Computed properties of PtPdV6Si2Ge2 (Pm)

PtPdV6Si2Ge2 was derived from PtPdNi6Si4 (Pm; itself made from Ni2Si by substitution) by replacing Ni by V, then replacing 50% of the Si by Ge in an ordered pattern.

How was it computed?
Our DFT code relaxed the cell in r2SCAN, with our DFT code's soft PAW datasets, plane waves to 500 eV, Gaussian smearing of 0.1 eV. That geometry also served for the hybrid HSE06 (our DFT code). A copy was also relaxed with PBEsol (our DFT code).

Computing times, on virtual CPUs of a shared AMD EPYC server
Method | k-points | One run
r2SCAN (our DFT code) | 6×7×4 | 2.3 min on 1 CPU
r2SCAN (VASP) | 6×7×4 | not given
PBEsol (our DFT code) | 6×7×4 | 93 s on 1 CPU
MS-PBEl (VASP) | 6×7×4 | not given
SCAN (VASP) | 6×7×4 | not given
HISS (our DFT code) | 6×7×4 | 2.7 min on 6 CPUs
HSE06 (our DFT code) | 6×7×4 | 2 min on 6 CPUs
One run is the wall time to compute the 12-atom cell from scratch, at fixed geometry with those k-points, plus any analysis of its bands, orbitals and charges, which differs between methods.

HSE06 tends to make a metal's bands too wide and its moments too large, so a GGA is often nearer to measurement. The density of states is a broadened average over interpolated bands, and can be 20% or more from the value at the Fermi level itself.

Where are the atoms?
The crystal is monoclinic, Pm (No. 6), with a = 5.308 Å, b = 4.056 Å, c = 7.670 Å, β = 93.8°. Its sites are Si 1b (0.298, 1/2, 0.619), 1a (0.207, 0, 0.130); Ge 1a (0.687, 0, 0.878), 1b (0.814, 1/2, 0.372); V 1a (0.157, 0, 0.800), 1b (0.861, 1/2, 0.709), 1b (0.395, 1/2, 0.952), 1b (0.918, 1/2, 0.033), 1a (0.701, 0, 0.204), 1a (0.063, 0, 0.451); Pd 1a (0.561, 0, 0.553); Pt 1b (0.339, 1/2, 0.299).

What does the calculation predict?
Formation energy (eV/atom): r2SCAN gives −0.374, PBEsol gives −0.405
Volume per atom (Å³): r2SCAN gives 13.73, PBEsol gives 13.48
Density of states within 0.4 eV of E_F (states/eV per atom): r2SCAN gives 0.68, HSE06 gives 0.45, PBEsol gives 0.78

It has no band gap in r2SCAN, and the states at the Fermi level are mainly V d. It has none in HISS or HSE06 either.

What is known of its stability?
At 0 K, the machine-learned potential PET-OMat-S finds no imaginary vibration in a supercell of 48 atoms.